Relaxed structures: NiS

Films of NiS were cut with (001) or (110) faces. Each has the bulk's composition, and bare surfaces. The in-plane lattice was held at the bulk's, and all atoms relaxed.

The (001) surface of NiS (Fm-3m), 11.6 Å film, relaxed in PBEsol (VASP):
10
Lattice="3.2913 0 0 0 3.2913 0 0 0 22.312" pbc="T T F"
S 0 0 6.268
Ni 1.646 1.646 6.761
Ni 0 0 8.523
S 1.646 1.646 8.945
S 0 0 11.156
Ni 1.646 1.646 11.156
S 1.646 1.646 13.367
Ni 0 0 13.789
Ni 1.646 1.646 15.551
S 0 0 16.044

The (110) surface of NiS (Fm-3m), 9.9 Å film, relaxed in PBEsol (VASP):
12
Lattice="4.6546 0 0 0 3.2913 0 0 0 21.2307" pbc="T T F"
S 0 1.646 6.542
Ni 2.327 1.646 6.737
Ni 0 0 8.064
S 2.327 0 8.171
S 0 1.646 9.725
Ni 2.327 1.646 9.728
Ni 0 0 11.503
S 2.327 0 11.506
S 0 1.646 13.06
Ni 2.327 1.646 13.166
Ni 0 0 14.494
S 2.327 0 14.689
